Relaxed structures: CdZn3S2Te2

One point defect at a time was put into CdZn3S2Te2: Te-on-Zn antisite (site 3 of 3); Te-on-Cd antisite; Cd interstitial. The perfect cell has 32 atoms. Its lattice was held, and the atoms relaxed.

CdZn3S2Te2 (Pm), relaxed in PBEsol:
{"group": "Pm", "cell": {"a": 7.13, "b": 4.122, "c": 7.164, "beta": 109.68}, "sites": [["Cd", "1b", 0.5265, 0.5, 0.0101], ["S", "1a", 0.6328, 0, 0.8606], ["S", "1b", 0.6266, 0.5, 0.3913], ["Te", "1a", 0.1262, 0, 0.3753], ["Te", "1b", 0.1153, 0.5, 0.8712], ["Zn", "1a", 0.5246, 0, 0.5088], ["Zn", "1a", 0.9755, 0, 0.9923], ["Zn", "1b", 0.9725, 0.5, 0.4903]]}

CdZn3S2Te2 (Pm), relaxed in r2SCAN+D3(BJ):
{"group": "Pm", "cell": {"a": 7.139, "b": 4.131, "c": 7.187, "beta": 109.74}, "sites": [["Cd", "1a", 0.5282, 0, 0.0111], ["S", "1a", 0.6262, 0, 0.3922], ["S", "1b", 0.6329, 0.5, 0.8596], ["Te", "1a", 0.1158, 0, 0.8713], ["Te", "1b", 0.1249, 0.5, 0.3746], ["Zn", "1a", 0.9725, 0, 0.4909], ["Zn", "1b", 0.5236, 0.5, 0.5086], ["Zn", "1b", 0.9759, 0.5, 0.9917]]}

A neutral Te-on-Zn antisite (site 3 of 3) in CdZn3S2Te2 (Pm), 32-atom cell, relaxed in HSE06:
32
Lattice="0 -8.3487 0 4.7962 -4.1743 6.8155 -9.6419 0 6.8506" pbc="T T T"
Te 0.106 -8.54 2.485
Te -1.637 -6.262 2.508
Te 0.106 -3.983 2.485
S -3.701 -2.087 2.804
Zn -1.5 -2.087 3.514
Zn -4.821 -8.39 3.641
Zn -4.821 -4.133 3.641
S 2.536 -8.248 5.869
Te -1.189 -6.262 5.9
S 2.536 -4.275 5.869
Te -1.164 -10.436 6.046
S -4.677 -8.372 6.005
Te -8.476 -6.262 6.024
S -4.677 -4.151 6.005
Cd 1.558 -10.436 6.787
Zn -2.455 -8.291 6.802
Zn -2.455 -4.232 6.802
Cd -5.819 -6.262 6.875
Cd 1.279 -6.262 7.019
Cd -5.794 -2.087 7.01
Te -2.498 -8.335 9.416
Te -2.498 -4.188 9.416
S 0.51 -10.436 9.499
S -6.104 -6.262 9.482
S -6.07 -10.436 9.583
Zn -3.862 -6.262 10.127
Zn -3.802 -10.436 10.239
Zn -6.999 -8.305 10.379
Zn -6.999 -4.218 10.379
Te -3.561 -6.262 12.708
Zn -4.935 -8.272 13.52
Zn -4.935 -4.252 13.52

A neutral Te-on-Zn antisite (site 3 of 3) in CdZn3S2Te2 (Pm), 32-atom cell, relaxed in PBEsol:
32
Lattice="0 -8.2446 0 4.7351 -4.1223 6.733 -9.5241 0 6.7712" pbc="T T T"
Te 0.072 -8.434 2.458
Te -1.782 -6.183 2.47
Te 0.072 -3.933 2.458
S -3.665 -2.061 2.801
Zn -1.477 -2.061 3.503
Zn -4.779 -8.313 3.641
Zn -4.779 -4.054 3.641
S 2.528 -8.105 5.762
Te -1.14 -6.183 5.752
S 2.528 -4.262 5.762
Te -1.091 -10.306 6.011
S -4.582 -8.279 5.96
Te -8.368 -6.183 5.951
S -4.582 -4.088 5.96
Cd 1.64 -10.306 6.634
Zn -2.379 -8.177 6.718
Zn -2.379 -4.19 6.718
Cd -5.728 -6.183 6.776
Cd 1.273 -6.183 6.966
Cd -5.696 -2.061 6.967
Te -2.472 -8.219 9.301
S -6.049 -6.183 9.34
Te -2.472 -4.148 9.301
S 0.368 -10.306 9.433
S -6.013 -10.306 9.49
Zn -3.852 -6.183 10.002
Zn -3.764 -10.306 10.112
Zn -6.945 -8.191 10.223
Zn -6.945 -4.176 10.223
Te -3.483 -6.183 12.55
Zn -4.865 -8.155 13.363
Zn -4.865 -4.212 13.363

A neutral Te-on-Zn antisite (site 3 of 3) in CdZn3S2Te2 (Pm), 32-atom cell, relaxed in r2SCAN:
32
Lattice="0 -8.3119 0 4.7642 -4.156 6.7863 -9.5979 0 6.8355" pbc="T T T"
Te 0.083 -8.498 2.47
Te -1.752 -6.234 2.499
Te 0.083 -3.97 2.47
S -3.685 -2.078 2.825
Zn -1.481 -2.078 3.511
Zn -4.82 -8.375 3.658
Zn -4.82 -4.093 3.658
S 2.543 -8.186 5.813
S 2.543 -4.281 5.813
Te -1.172 -6.234 5.864
Te -1.131 -10.39 6.036
S -4.632 -8.345 5.995
Te -8.434 -6.234 6.007
S -4.632 -4.123 5.995
Cd 1.607 -10.39 6.71
Zn -2.421 -8.255 6.778
Cd -5.773 -6.234 6.846
Zn -2.421 -4.213 6.778
Cd 1.285 -6.234 7.016
Cd -5.748 -2.078 7.024
Te -2.508 -8.29 9.38
S -6.092 -6.234 9.441
Te -2.508 -4.177 9.38
S 0.411 -10.39 9.52
S -6.057 -10.39 9.576
Zn -3.874 -6.234 10.094
Zn -3.796 -10.39 10.207
Zn -6.992 -8.26 10.326
Zn -6.992 -4.208 10.326
Te -3.533 -6.234 12.659
Zn -4.907 -8.226 13.473
Zn -4.907 -4.242 13.473

A neutral Te-on-Zn antisite (site 3 of 3) in CdZn3S2Te2 (Pm), 32-atom cell, relaxed in r2SCAN+D3(BJ):
32
Lattice="0 -8.2629 0 4.735 -4.1314 6.7479 -9.5423 0 6.7992" pbc="T T T"
Te 0.076 -8.443 2.464
Te -1.77 -6.197 2.485
Te 0.076 -3.952 2.464
S -3.669 -2.066 2.816
Zn -1.473 -2.066 3.498
Zn -4.801 -8.331 3.639
Zn -4.801 -4.064 3.639
S 2.531 -8.129 5.779
Te -1.145 -6.197 5.81
S 2.531 -4.265 5.779
Te -1.115 -10.329 6.011
S -4.598 -8.297 5.963
Te -8.379 -6.197 5.975
S -4.598 -4.097 5.963
Cd 1.61 -10.329 6.658
Zn -2.396 -8.199 6.735
Zn -2.396 -4.195 6.735
Cd -5.732 -6.197 6.806
Cd 1.285 -6.197 6.992
Cd -5.701 -2.066 6.998
Te -2.5 -8.237 9.324
Te -2.5 -4.158 9.324
S -6.07 -6.197 9.382
S -6.033 -10.329 9.53
S 0.378 -10.329 9.461
Zn -3.868 -6.197 10.041
Zn -3.778 -10.329 10.149
Zn -6.96 -8.209 10.267
Zn -6.96 -4.185 10.267
Te -3.499 -6.197 12.592
Zn -4.874 -8.175 13.404
Zn -4.874 -4.22 13.404

A neutral Te-on-Cd antisite in CdZn3S2Te2 (Pm), 32-atom cell, relaxed in HSE06:
32
Lattice="0 -8.3487 0 4.7962 -4.1743 6.8155 -9.6419 0 6.8506" pbc="T T T"
Te 0.011 -8.312 2.599
Te 0 -4.134 2.626
S -3.668 -6.185 2.661
Zn -1.415 -2.035 3.343
Zn -1.423 -6.236 3.353
Zn -4.677 -4.008 3.448
Zn 2.519 -4.026 3.599
S -4.723 -8.516 5.651
S -4.772 -4.142 5.732
Te -1.291 -6.231 5.939
Te -1.29 -2.066 5.94
S 2.562 -8.399 5.961
Te -8.397 -6.285 6.026
S 2.475 -4.113 5.966
Zn -2.629 -8.322 6.68
Zn -2.696 -4.148 6.651
Cd 1.363 -6.277 6.801
Zn 4.632 -4.177 6.813
Cd 1.302 -10.401 6.937
Zn 4.716 -8.278 6.857
Cd -5.817 -2.197 6.896
Te -6.044 -6.996 7.351
Te -2.496 -8.263 9.319
Te -2.471 -4.171 9.297
S 1.175 -6.19 9.367
S -6.023 -10.41 9.581
S -6.209 -6.186 9.893
Zn 0.118 -12.47 10.106
Zn -3.726 -10.408 10.12
Zn -3.865 -6.203 10.221
Zn -7.114 -8.377 10.427
Te -3.661 -6.223 12.815

A neutral Te-on-Cd antisite in CdZn3S2Te2 (Pm), 32-atom cell, relaxed in PBEsol:
32
Lattice="0 -8.2446 0 4.7351 -4.1223 6.733 -9.5241 0 6.7712" pbc="T T T"
Te 0.009 -8.199 2.566
S -3.638 -6.092 2.638
Te -0.001 -4.081 2.599
Zn -1.416 -6.154 3.314
Zn -1.402 -2.005 3.292
Zn -4.63 -3.946 3.398
Zn 2.484 -3.956 3.562
S -4.657 -8.434 5.554
S -4.761 -4.144 5.658
S 2.542 -8.31 5.877
Te -1.279 -6.155 5.873
S 2.446 -4.057 5.896
Te -1.292 -2.058 5.863
Te -8.346 -2.008 5.941
Te -8.267 -6.186 5.958
Zn -2.607 -8.226 6.588
Zn -2.699 -4.107 6.563
Cd 1.362 -6.211 6.705
Zn 4.583 -4.094 6.723
Zn 4.667 -8.176 6.772
Cd -5.728 -2.174 6.833
Cd 1.275 -10.27 6.858
Te -5.916 -6.925 7.314
Te -2.476 -8.153 9.198
S 1.153 -6.112 9.247
Te -2.447 -4.121 9.173
S -5.943 -10.279 9.474
S -6.139 -6.096 9.824
Zn 0.113 -12.31 9.961
Zn -3.673 -10.277 10.021
Zn -3.822 -6.12 10.111
Zn -7.028 -8.277 10.29

A neutral Te-on-Cd antisite in CdZn3S2Te2 (Pm), 32-atom cell, relaxed in r2SCAN:
32
Lattice="0 -8.3119 0 4.7642 -4.156 6.7863 -9.5979 0 6.8355" pbc="T T T"
Te 0 -8.273 2.587
Te -0.008 -4.116 2.615
S -3.66 -6.151 2.664
Zn -1.425 -6.207 3.345
Zn -1.416 -2.026 3.328
Zn -4.661 -3.982 3.428
Zn 2.498 -4.005 3.588
S -4.689 -8.483 5.609
S -4.763 -4.131 5.697
S 2.556 -8.375 5.928
Te -1.296 -6.205 5.919
S 2.465 -4.092 5.938
Te -1.299 -2.065 5.914
Te -8.352 -6.244 6.01
Te -8.416 -2.034 5.996
Zn -2.702 -4.135 6.623
Zn -2.623 -8.291 6.65
Zn 4.692 -8.241 6.827
Cd 1.362 -6.257 6.765
Zn 4.609 -4.144 6.781
Cd 1.287 -10.358 6.917
Cd -5.776 -2.182 6.895
Te -5.992 -6.966 7.355
Te -2.503 -8.227 9.281
S 1.156 -6.161 9.328
Te -2.478 -4.154 9.258
S -6 -10.369 9.569
S -6.188 -6.156 9.899
Zn 0.104 -12.413 10.056
Zn -3.713 -10.362 10.099
Zn -3.854 -6.175 10.201
Zn -7.092 -8.346 10.395

A neutral Te-on-Cd antisite in CdZn3S2Te2 (Pm), 32-atom cell, relaxed in r2SCAN+D3(BJ):
32
Lattice="0 -8.2629 0 4.735 -4.1314 6.7479 -9.5423 0 6.7992" pbc="T T T"
Zn -0.057 -4.06 0.04
Te -0.001 -8.221 2.574
Te -0.01 -4.089 2.603
S -3.65 -6.107 2.653
Zn -1.423 -6.167 3.325
Zn -1.414 -2.012 3.307
Zn -4.649 -3.955 3.399
Zn 2.476 -3.97 3.572
S -4.671 -8.445 5.564
S -4.762 -4.132 5.66
S 2.55 -8.332 5.894
Te -1.284 -6.173 5.888
S 2.454 -4.062 5.91
Te -1.298 -2.064 5.881
Te -8.267 -6.199 5.987
Te -8.355 -2.014 5.968
Zn -2.616 -8.247 6.601
Zn -2.706 -4.123 6.578
Cd 1.367 -6.224 6.721
Zn 4.593 -4.106 6.74
Cd 1.274 -10.294 6.883
Cd -5.73 -2.181 6.877
Te -5.922 -6.938 7.335
Te -2.499 -8.173 9.221
Te -2.472 -4.13 9.198
S 1.139 -6.124 9.271
S -5.964 -10.304 9.525
S -6.163 -6.109 9.855
Zn 0.092 -12.337 9.985
Zn -3.686 -10.3 10.056
Zn -3.84 -6.134 10.149
Zn -7.054 -8.294 10.336

A neutral Cd interstitial in CdZn3S2Te2 (Pm), 32-atom cell, relaxed in HSE06:
33
Lattice="0 -8.3487 0 4.7962 -4.1743 6.8155 -9.6419 0 6.8506" pbc="T T T"
Te -0.183 -3.946 2.513
Te 0.097 -8.275 2.578
S -3.584 -6.234 2.791
Zn -1.515 -1.896 3.318
Zn -4.668 -8.363 3.4
Zn -1.309 -6.15 3.36
Zn -4.556 -4.154 3.525
Zn 2.184 -3.783 3.895
S -4.669 -8.449 5.746
S 2.501 -8.282 5.796
Te -1.26 -6.244 5.95
S -4.704 -4.136 5.899
Te -1.237 -2.06 5.902
S 2.421 -3.857 6.24
Zn 4.645 -8.224 6.726
Cd -5.763 -6.329 6.656
Zn 4.669 -12.382 6.78
Zn -2.56 -8.363 6.754
Cd 1.379 -6.125 6.802
Zn -2.538 -4.132 6.761
Cd -5.933 -2.071 6.851
Cd 1.267 -10.136 7.096
S -5.431 -7.434 8.94
Te -2.2 -8.533 9.364
S 1.1 -6.222 9.407
Te -2.423 -4.242 9.363
S -6.019 -2.385 9.487
Zn -3.61 -6.475 10.069
Zn -3.766 -10.508 10.198
Cd -7.068 -6.11 10.228
Zn -7.013 -8.845 10.276
Te -3.754 -6.142 12.671
Te -3.659 -10.317 12.792

A neutral Cd interstitial in CdZn3S2Te2 (Pm), 32-atom cell, relaxed in PBEsol:
33
Lattice="0 -8.2446 0 4.7351 -4.1223 6.733 -9.5241 0 6.7712" pbc="T T T"
Te 0.093 -8.183 2.542
Te -0.163 -3.904 2.493
S -3.538 -6.162 2.778
Zn -1.286 -6.086 3.324
Zn -1.506 -1.874 3.272
Zn -4.608 -8.258 3.354
Zn -4.494 -4.097 3.484
Zn 2.158 -3.731 3.833
S -4.613 -8.331 5.671
S 2.477 -8.191 5.727
S -4.645 -4.063 5.825
Te -1.219 -2.029 5.825
Te -1.251 -6.164 5.884
S 2.39 -3.805 6.144
Cd -5.687 -6.226 6.59
Zn 4.607 -12.217 6.692
Zn -2.538 -8.258 6.677
Zn 4.594 -8.112 6.651
Cd 1.373 -6.057 6.705
Zn -2.51 -4.069 6.682
Cd -5.865 -2.022 6.778
Cd 1.251 -10.005 7.03
S -5.361 -7.371 8.823
Te -2.173 -8.429 9.252
S 1.075 -6.151 9.284
Te -2.395 -4.19 9.253
S -5.94 -2.373 9.371
Zn -3.583 -6.393 9.941
Zn -3.721 -10.375 10.077
Zn -6.938 -8.749 10.161
Cd -7.009 -6.071 10.156
Te -3.72 -6.052 12.51
Te -3.616 -10.176 12.639

A neutral Cd interstitial in CdZn3S2Te2 (Pm), 32-atom cell, relaxed in r2SCAN:
33
Lattice="0 -8.3119 0 4.7642 -4.156 6.7863 -9.5979 0 6.8355" pbc="T T T"
Te -0.178 -3.949 2.494
Te 0.086 -8.25 2.558
S -3.572 -6.213 2.805
Zn -1.503 -1.904 3.302
Zn -4.647 -8.334 3.389
Zn -1.307 -6.136 3.352
Zn -4.535 -4.134 3.518
Zn 2.174 -3.777 3.874
S -4.644 -8.4 5.719
S 2.491 -8.248 5.753
Te -1.259 -6.216 5.929
S -4.676 -4.097 5.873
Te -1.237 -2.05 5.874
S 2.405 -3.81 6.212
Cd -5.731 -6.278 6.642
Zn 4.636 -12.314 6.744
Zn -2.552 -8.326 6.726
Zn 4.617 -8.182 6.689
Zn -2.528 -4.11 6.736
Cd 1.383 -6.085 6.773
Cd -5.909 -2.039 6.841
Cd 1.25 -10.063 7.09
S -5.435 -7.395 8.916
Te -2.197 -8.499 9.326
Te -2.424 -4.233 9.325
S 1.088 -6.201 9.376
S -5.995 -2.397 9.463
Zn -3.611 -6.457 10.027
Zn -3.751 -10.469 10.162
Zn -6.997 -8.825 10.225
Cd -7.047 -6.118 10.313
Te -3.76 -6.104 12.617
Te -3.654 -10.263 12.741

A neutral Cd interstitial in CdZn3S2Te2 (Pm), 32-atom cell, relaxed in r2SCAN+D3(BJ):
33
Lattice="0 -8.2629 0 4.735 -4.1314 6.7479 -9.5423 0 6.7992" pbc="T T T"
Te 0.086 -8.204 2.536
Te -0.17 -3.936 2.479
S -3.551 -6.179 2.804
Zn -1.292 -6.109 3.337
Zn -1.49 -1.892 3.274
Zn -4.622 -8.286 3.363
Zn -4.503 -4.105 3.503
Zn 2.137 -3.756 3.86
S -4.624 -8.345 5.682
S 2.473 -8.198 5.714
S -4.654 -4.058 5.843
Te -1.226 -2.039 5.834
Te -1.249 -6.182 5.901
S 2.375 -3.764 6.189
Zn 4.592 -8.134 6.647
Cd -5.697 -6.227 6.61
Zn 4.598 -12.236 6.697
Zn -2.544 -8.28 6.686
Cd 1.383 -6.042 6.732
Zn -2.513 -4.084 6.696
Cd -5.881 -2.013 6.813
Cd 1.229 -9.975 7.072
S -5.409 -7.371 8.857
Te -2.179 -8.461 9.27
S 1.079 -6.17 9.318
Te -2.412 -4.214 9.271
S -5.966 -2.405 9.405
Zn -3.591 -6.429 9.962
Zn -3.737 -10.41 10.1
Zn -6.972 -8.786 10.153
Cd -6.942 -6.086 10.323
Te -3.746 -6.062 12.538
Te -3.632 -10.2 12.666
